Relaxed structures: Cd2SnO4

In Cd2SnO4, one Sn atom in 4 was replaced by V or Pb. All runs used one cell of 28 atoms, in which the atoms and the lattice relaxed.

Cd2SnO4 (Pbam), relaxed in vdW-DF3-opt1 (Quantum ESPRESSO):
{"group": "Pbam", "cell": {"a": 5.598, "b": 9.929, "c": 3.207}, "sites": [["Cd", "4g", 0.0608, 0.3239, 0], ["O", "4g", 0.2366, 0.0393, 0], ["O", "4h", 0.1343, 0.8064, 0.5], ["Sn", "2b", 0, 0, 0.5]]}

Cd2SnO4 (Pbam), relaxed in HISS (our DFT code):
{"group": "Pbam", "cell": {"a": 5.527, "b": 9.922, "c": 3.173}, "sites": [["Cd", "4g", 0.0562, 0.3228, 0], ["O", "4g", 0.2318, 0.0426, 0], ["O", "4h", 0.1405, 0.8109, 0.5], ["Sn", "2b", 0, 0, 0.5]]}

V substituting for Sn in Cd2SnO4 (Pbam), 1 in 4, spin-polarized, relaxed in HSE06 (our DFT code):
{"group": "C2/m", "cell": {"a": 11.088, "b": 6.344, "c": 9.892, "beta": 90.84}, "sites": [["Cd", "8j", 0.03, 0.2502, 0.6802], ["Cd", "8j", 0.2217, 0.2492, 0.1707], ["O", "4i", 0.0604, 0.5, 0.1748], ["O", "4i", 0.0702, 0, 0.1925], ["O", "4i", 0.1795, 0.5, 0.6903], ["O", "4i", 0.1852, 0, 0.6934], ["O", "8j", 0.1133, 0.2564, 0.9597], ["O", "8j", 0.1325, 0.2496, 0.4576], ["Sn", "2a", 0, 0, 0], ["Sn", "4i", 0.2497, 0.5, 0.5002], ["V", "2b", 0, 0.5, 0]]}

V substituting for Sn in Cd2SnO4 (Pbam), 1 in 4, spin-polarized, relaxed in PBEsol (our DFT code):
{"group": "C2/m", "cell": {"a": 11.08, "b": 6.344, "c": 9.879, "beta": 90.73}, "sites": [["Cd", "8j", 0.0306, 0.2506, 0.6795], ["Cd", "8j", 0.2212, 0.249, 0.1703], ["O", "4i", 0.058, 0.5, 0.1768], ["O", "4i", 0.0695, 0, 0.1949], ["O", "4i", 0.181, 0.5, 0.6927], ["O", "4i", 0.1866, 0, 0.6964], ["O", "8j", 0.1141, 0.2595, 0.9615], ["O", "8j", 0.1304, 0.2495, 0.4602], ["Sn", "2a", 0, 0, 0], ["Sn", "4i", 0.2497, 0.5, 0.5], ["V", "2b", 0, 0.5, 0]]}

V substituting for Sn in Cd2SnO4 (Pbam), 1 in 4, spin-polarized, relaxed in r2SCAN (our DFT code):
{"group": "C2/m", "cell": {"a": 11.126, "b": 6.354, "c": 9.862, "beta": 90.75}, "sites": [["Cd", "8j", 0.0307, 0.2504, 0.68], ["Cd", "8j", 0.2209, 0.2492, 0.1707], ["O", "4i", 0.0599, 0.5, 0.1765], ["O", "4i", 0.0696, 0, 0.1939], ["O", "4i", 0.1806, 0.5, 0.6918], ["O", "4i", 0.1858, 0, 0.6946], ["O", "8j", 0.1136, 0.2564, 0.9596], ["O", "8j", 0.132, 0.2497, 0.4583], ["Sn", "2a", 0, 0, 0], ["Sn", "4i", 0.2498, 0.5, 0.5002], ["V", "2b", 0, 0.5, 0]]}

V substituting for Sn in Cd2SnO4 (Pbam), 1 in 4, spin-polarized, relaxed in r2SCAN+rVV10 (our DFT code):
{"group": "C2/m", "cell": {"a": 11.1, "b": 6.335, "c": 9.808, "beta": 90.71}, "sites": [["Cd", "8j", 0.0309, 0.2506, 0.6799], ["Cd", "8j", 0.2206, 0.2494, 0.1708], ["O", "4i", 0.0604, 0.5, 0.1772], ["O", "4i", 0.0699, 0, 0.1944], ["O", "4i", 0.1806, 0.5, 0.6925], ["O", "4i", 0.1855, 0, 0.6952], ["O", "8j", 0.1135, 0.2567, 0.9589], ["O", "8j", 0.1318, 0.2499, 0.458], ["Sn", "2a", 0, 0, 0], ["Sn", "4i", 0.2499, 0.5, 0.5002], ["V", "2b", 0, 0.5, 0]]}

V substituting for Sn in Cd2SnO4 (Pbam), 1 in 4, spin-polarized, relaxed in HISS (our DFT code):
{"group": "C2/m", "cell": {"a": 11.018, "b": 6.302, "c": 9.841, "beta": 90.85}, "sites": [["Cd", "8j", 0.0291, 0.2503, 0.6806], ["Cd", "8j", 0.2224, 0.2493, 0.1713], ["O", "4i", 0.0622, 0.5, 0.1746], ["O", "4i", 0.0711, 0, 0.1912], ["O", "4i", 0.1789, 0.5, 0.6892], ["O", "4i", 0.1839, 0, 0.6922], ["O", "8j", 0.1129, 0.2561, 0.9585], ["O", "8j", 0.1333, 0.2497, 0.4564], ["Sn", "2a", 0, 0, 0], ["Sn", "4i", 0.2498, 0.5, 0.5002], ["V", "2b", 0, 0.5, 0]]}

Pb substituting for Sn in Cd2SnO4 (Pbam), 1 in 4, relaxed in HSE06 (our DFT code):
{"group": "C2/m", "cell": {"a": 11.176, "b": 6.444, "c": 9.976, "beta": 90.18}, "sites": [["Cd", "8j", 0.0297, 0.252, 0.3251], ["Cd", "8j", 0.2203, 0.2511, 0.8213], ["O", "4i", 0.0675, 0.5, 0.8079], ["O", "4i", 0.071, 0, 0.8023], ["O", "4i", 0.1808, 0, 0.3094], ["O", "4i", 0.1814, 0.5, 0.3106], ["O", "8j", 0.1203, 0.2603, 0.0403], ["O", "8j", 0.1339, 0.2505, 0.5405], ["Pb", "2a", 0, 0, 0], ["Sn", "2b", 0, 0.5, 0], ["Sn", "4i", 0.2495, 0, 0.4999]]}

Pb substituting for Sn in Cd2SnO4 (Pbam), 1 in 4, relaxed in PBEsol (our DFT code):
{"group": "C2/m", "cell": {"a": 11.189, "b": 6.456, "c": 9.933, "beta": 90.17}, "sites": [["Cd", "8j", 0.0308, 0.2521, 0.3254], ["Cd", "8j", 0.2192, 0.2512, 0.8214], ["O", "4i", 0.0659, 0.5, 0.8049], ["O", "4i", 0.0699, 0, 0.7984], ["O", "4i", 0.1821, 0, 0.3065], ["O", "4i", 0.1829, 0.5, 0.3076], ["O", "8j", 0.1226, 0.2611, 0.038], ["O", "8j", 0.1322, 0.2506, 0.5386], ["Pb", "2a", 0, 0, 0], ["Sn", "2b", 0, 0.5, 0], ["Sn", "4i", 0.2494, 0, 0.4999]]}

Pb substituting for Sn in Cd2SnO4 (Pbam), 1 in 4, relaxed in r2SCAN (our DFT code):
{"group": "C2/m", "cell": {"a": 11.221, "b": 6.46, "c": 9.937, "beta": 90.15}, "sites": [["Cd", "8j", 0.0306, 0.2522, 0.3252], ["Cd", "8j", 0.2194, 0.2512, 0.8212], ["O", "4i", 0.0665, 0.5, 0.8063], ["O", "4i", 0.0704, 0, 0.7998], ["O", "4i", 0.1815, 0, 0.3079], ["O", "4i", 0.1824, 0.5, 0.3091], ["O", "8j", 0.1212, 0.2614, 0.0398], ["O", "8j", 0.1336, 0.2506, 0.5403], ["Pb", "2a", 0, 0, 0], ["Sn", "2b", 0, 0.5, 0], ["Sn", "4i", 0.2494, 0, 0.4999]]}

Pb substituting for Sn in Cd2SnO4 (Pbam), 1 in 4, relaxed in vdW-DF3-opt1 (Quantum ESPRESSO):
{"group": "C2/m", "cell": {"a": 11.239, "b": 6.471, "c": 9.932, "beta": 90.13}, "sites": [["Cd", "8j", 0.0309, 0.2521, 0.3256], ["Cd", "8j", 0.219, 0.2512, 0.8217], ["O", "4i", 0.066, 0.5, 0.8047], ["O", "4i", 0.0699, 0, 0.7983], ["O", "4i", 0.1819, 0, 0.3063], ["O", "4i", 0.1829, 0.5, 0.3073], ["O", "8j", 0.1222, 0.261, 0.0385], ["O", "8j", 0.1325, 0.2507, 0.5392], ["Pb", "2a", 0, 0, 0], ["Sn", "2b", 0, 0.5, 0], ["Sn", "4i", 0.2494, 0, 0.4999]]}

Pb substituting for Sn in Cd2SnO4 (Pbam), 1 in 4, relaxed in r2SCAN+rVV10 (our DFT code):
{"group": "C2/m", "cell": {"a": 11.196, "b": 6.442, "c": 9.875, "beta": 90.13}, "sites": [["Cd", "8j", 0.0309, 0.2522, 0.3252], ["Cd", "8j", 0.2191, 0.2512, 0.8212], ["O", "4i", 0.0667, 0.5, 0.8056], ["O", "4i", 0.0705, 0, 0.7991], ["O", "4i", 0.1812, 0, 0.3072], ["O", "4i", 0.1823, 0.5, 0.3083], ["O", "8j", 0.1213, 0.2613, 0.0401], ["O", "8j", 0.1335, 0.2507, 0.5407], ["Pb", "2a", 0, 0, 0], ["Sn", "2b", 0, 0.5, 0], ["Sn", "4i", 0.2494, 0, 0.4999]]}

Pb substituting for Sn in Cd2SnO4 (Pbam), 1 in 4, relaxed in HISS (our DFT code):
{"group": "C2/m", "cell": {"a": 11.097, "b": 6.401, "c": 9.925, "beta": 90.16}, "sites": [["Cd", "8j", 0.0287, 0.2519, 0.3247], ["Cd", "8j", 0.2213, 0.251, 0.821], ["O", "4i", 0.0688, 0.5, 0.8091], ["O", "4i", 0.0719, 0, 0.804], ["O", "4i", 0.1796, 0, 0.3106], ["O", "4i", 0.1802, 0.5, 0.3118], ["O", "8j", 0.1193, 0.2598, 0.0418], ["O", "8j", 0.1347, 0.2505, 0.5418], ["Pb", "2a", 0, 0, 0], ["Sn", "2b", 0, 0.5, 0], ["Sn", "4i", 0.2495, 0, 0.4999]]}
